Relaxed structures: Zr3Mo2N5

Biaxial strain was applied to Zr3Mo2N5 in the (0001) plane. Positive strain is tensile. Indices refer to the conventional cell of the ordered crystal (R-3m). On the cubic axes of the simpler crystal in which Zr and Mo aren't told apart, (0001) is of the type {111}. The atoms and the rest of the lattice relaxed, so that the only stress is the imposed one.

Zr3Mo2N5 (R-3m), unstable to distortion according to a learned potential, relaxed in SCAN (VASP):
{"group": "R-3m", "cell": {"a": 3.197, "c": 37.923}, "sites": [["Mo", "6c", 0, 0, 0.1009], ["N", "3a", 0, 0, 0], ["N", "6c", 0, 0, 0.1998], ["N", "6c", 0, 0, 0.402], ["Zr", "3b", 0, 0, 0.5], ["Zr", "6c", 0, 0, 0.2978]]}

Zr3Mo2N5 (R-3m), -0.5% biaxial strain in the (0001) plane, relaxed in PBEsol (VASP):
{"group": "R-3m", "cell": {"a": 3.152, "c": 38.066}, "sites": [["Mo", "6c", 0, 0, 0.1012], ["N", "3a", 0, 0, 0], ["N", "6c", 0, 0, 0.2001], ["N", "6c", 0, 0, 0.4026], ["Zr", "3b", 0, 0, 0.5], ["Zr", "6c", 0, 0, 0.2984]]}

Zr3Mo2N5 (R-3m), -1% biaxial strain in the (0001) plane, relaxed in PBEsol (VASP):
{"group": "R-3m", "cell": {"a": 3.136, "c": 38.272}, "sites": [["Mo", "6c", 0, 0, 0.1013], ["N", "3a", 0, 0, 0], ["N", "6c", 0, 0, 0.2001], ["N", "6c", 0, 0, 0.4026], ["Zr", "3b", 0, 0, 0.5], ["Zr", "6c", 0, 0, 0.2985]]}

Zr3Mo2N5 (R-3m), -1.5% biaxial strain in the (0001) plane, relaxed in PBEsol (VASP):
{"group": "R-3m", "cell": {"a": 3.12, "c": 38.48}, "sites": [["Mo", "6c", 0, 0, 0.1013], ["N", "3a", 0, 0, 0], ["N", "6c", 0, 0, 0.2001], ["N", "6c", 0, 0, 0.4027], ["Zr", "3b", 0, 0, 0.5], ["Zr", "6c", 0, 0, 0.2986]]}

Zr3Mo2N5 (R-3m), -1.5% biaxial strain in the (0001) plane, relaxed in SCAN (VASP):
{"group": "R-3m", "cell": {"a": 3.149, "c": 38.543}, "sites": [["Mo", "6c", 0, 0, 0.1014], ["N", "3a", 0, 0, 0], ["N", "6c", 0, 0, 0.1997], ["N", "6c", 0, 0, 0.4021], ["Zr", "3b", 0, 0, 0.5], ["Zr", "6c", 0, 0, 0.2985]]}

Zr3Mo2N5 (R-3m), -1.5% biaxial strain in the (0001) plane, other dimensions held, relaxed in PBEsol (VASP):
{"group": "R-3m", "cell": {"a": 3.12, "c": 37.866}, "sites": [["Mo", "6c", 0, 0, 0.1012], ["N", "3a", 0, 0, 0], ["N", "6c", 0, 0, 0.2001], ["N", "6c", 0, 0, 0.4027], ["Zr", "3b", 0, 0, 0.5], ["Zr", "6c", 0, 0, 0.2985]]}
